Relaxed structures: HfWTi2O8

A uniaxial stress strained HfWTi2O8 along [100]. Positive strain is tensile. Indices refer to the conventional cell of the ordered crystal (Cmmm). The atoms and the rest of the lattice relaxed, so that the only stress is the imposed one.

HfWTi2O8 (Cmmm), spin-polarized, unstable to distortion according to a learned potential, relaxed in PBEsol (doubtful):
{"group": "Cmmm", "cell": {"a": 6.612, "b": 6.695, "c": 6.017}, "sites": [["Hf", "2a", 0, 0, 0], ["O", "4g", 0.1898, 0.5, 0], ["O", "4h", 0.202, 0.5, 0.5], ["O", "8n", 0, 0.2039, 0.2647], ["Ti", "4l", 0, 0.5, 0.2493], ["W", "2d", 0, 0, 0.5]]}

HfWTi2O8 (Cmmm), -1% uniaxial strain along [100], spin-polarized, relaxed in r2SCAN:
{"group": "Cmmm", "cell": {"a": 6.541, "b": 6.665, "c": 6.123}, "sites": [["Hf", "2a", 0, 0, 0], ["O", "4g", 0.1881, 0.5, 0], ["O", "4h", 0.1995, 0.5, 0.5], ["O", "8n", 0, 0.2027, 0.2613], ["Ti", "4l", 0, 0.5, 0.2492], ["W", "2d", 0, 0, 0.5]]}

HfWTi2O8 (Cmmm), -1% uniaxial strain along [100], spin-polarized, relaxed in PBEsol (doubtful):
{"group": "Cmmm", "cell": {"a": 6.546, "b": 6.688, "c": 6.043}, "sites": [["Hf", "2a", 0, 0, 0], ["O", "4g", 0.1892, 0.5, 0], ["O", "4h", 0.2006, 0.5, 0.5], ["O", "8n", 0, 0.2035, 0.2646], ["Ti", "4l", 0, 0.5, 0.2495], ["W", "2d", 0, 0, 0.5]]}

HfWTi2O8 (Cmmm), -2% uniaxial strain along [100], spin-polarized, relaxed in r2SCAN:
{"group": "Cmmm", "cell": {"a": 6.475, "b": 6.659, "c": 6.148}, "sites": [["Hf", "2a", 0, 0, 0], ["O", "4g", 0.1875, 0.5, 0], ["O", "4h", 0.1984, 0.5, 0.5], ["O", "8n", 0, 0.2023, 0.2612], ["Ti", "4l", 0, 0.5, 0.2492], ["W", "2d", 0, 0, 0.5]]}

HfWTi2O8 (Cmmm), -2% uniaxial strain along [100], spin-polarized, relaxed in PBEsol (doubtful):
{"group": "Cmmm", "cell": {"a": 6.48, "b": 6.681, "c": 6.07}, "sites": [["Hf", "2a", 0, 0, 0], ["O", "4g", 0.1885, 0.5, 0], ["O", "4h", 0.1993, 0.5, 0.5], ["O", "8n", 0, 0.2031, 0.2645], ["Ti", "4l", 0, 0.5, 0.2496], ["W", "2d", 0, 0, 0.5]]}

HfWTi2O8 (Cmmm), -3% uniaxial strain along [100], spin-polarized, relaxed in r2SCAN:
{"group": "Cmmm", "cell": {"a": 6.409, "b": 6.652, "c": 6.176}, "sites": [["Hf", "2a", 0, 0, 0], ["O", "4g", 0.1869, 0.5, 0], ["O", "4h", 0.1974, 0.5, 0.5], ["O", "8n", 0, 0.202, 0.2612], ["Ti", "4l", 0, 0.5, 0.2492], ["W", "2d", 0, 0, 0.5]]}

HfWTi2O8 (Cmmm), -3% uniaxial strain along [100], spin-polarized, relaxed in PBEsol (doubtful):
{"group": "Cmmm", "cell": {"a": 6.414, "b": 6.673, "c": 6.099}, "sites": [["Hf", "2a", 0, 0, 0], ["O", "4g", 0.1877, 0.5, 0], ["O", "4h", 0.198, 0.5, 0.5], ["O", "8n", 0, 0.2027, 0.2644], ["Ti", "4l", 0, 0.5, 0.2498], ["W", "2d", 0, 0, 0.5]]}

HfWTi2O8 (Cmmm), -3% uniaxial strain along [100], other dimensions held, spin-polarized, relaxed in r2SCAN:
{"group": "Cmmm", "cell": {"a": 6.409, "b": 6.67, "c": 6.098}, "sites": [["Hf", "2a", 0, 0, 0], ["O", "4g", 0.1874, 0.5, 0], ["O", "4h", 0.1977, 0.5, 0.5], ["O", "8n", 0, 0.2032, 0.2613], ["Ti", "4l", 0, 0.5, 0.2494], ["W", "2d", 0, 0, 0.5]]}

HfWTi2O8 (Cmmm), -3% uniaxial strain along [100], other dimensions held, spin-polarized, relaxed in PBEsol (doubtful):
{"group": "Cmmm", "cell": {"a": 6.414, "b": 6.695, "c": 6.017}, "sites": [["Hf", "2a", 0, 0, 0], ["O", "4g", 0.1882, 0.5, 0], ["O", "4h", 0.1986, 0.5, 0.5], ["O", "8n", 0, 0.2043, 0.2652], ["Ti", "4l", 0, 0.5, 0.2495], ["W", "2d", 0, 0, 0.5]]}
